Relaxed structures: CdCO3

In CdCO3, a fraction x of the Cd atoms was replaced by Zn. Every composition used one cell of 10 atoms with 2 of these sites, and the atoms and the lattice relaxed.

CdCO3 (R-3c), relaxed in PBEsol+D3(BJ) (SIESTA):
{"group": "R-3c", "cell": {"a": 4.952, "c": 15.967}, "sites": [["C", "6a", 0, 0, 0.25], ["Cd", "6b", 0, 0, 0], ["O", "18e", 0, 0.2627, 0.25]]}

ZnCdC2O6 (R-3), relaxed in PBEsol+D3(BJ) (SIESTA):
{"group": "R-3", "cell": {"a": 4.801, "c": 15.372}, "sites": [["C", "6c", 0, 0, 0.2447], ["Cd", "3a", 0, 0, 0], ["O", "18f", 0.0228, 0.2814, 0.2457], ["Zn", "3b", 0, 0, 0.5]]}

ZnCO3 (R-3c), relaxed in PBEsol+D3(BJ) (SIESTA):
{"group": "R-3c", "cell": {"a": 4.661, "c": 14.768}, "sites": [["C", "6a", 0, 0, 0.25], ["O", "18e", 0, 0.2787, 0.75], ["Zn", "6b", 0, 0, 0]]}
